Relaxed structures: CuInSSe

In CuInSSe, every Cu atom was replaced by Ag or Au. Each began in the structure of CuInSSe, and the atoms and the lattice relaxed within its symmetry.

CuInSSe (I212121), relaxed in PBE (VASP):
{"group": "I2_12_12_1", "cell": {"a": 5.717, "b": 5.72, "c": 11.545}, "sites": [["Cu", "4c", 0, 0.25, 0.3601], ["In", "4c", 0, 0.25, 0.8726], ["S", "4a", 0.2262, 0.5, 0.25], ["Se", "4b", 0.25, 0.0378, 0.5]]}

AgInSSe (I212121), relaxed in PBE (VASP):
{"group": "I2_12_12_1", "cell": {"a": 5.991, "b": 6.105, "c": 11.802}, "sites": [["Ag", "4c", 0, 0.25, 0.3906], ["In", "4c", 0, 0.25, 0.8766], ["S", "4b", 0.25, 0.4837, 0], ["Se", "4a", 0.245, 0, 0.25]]}
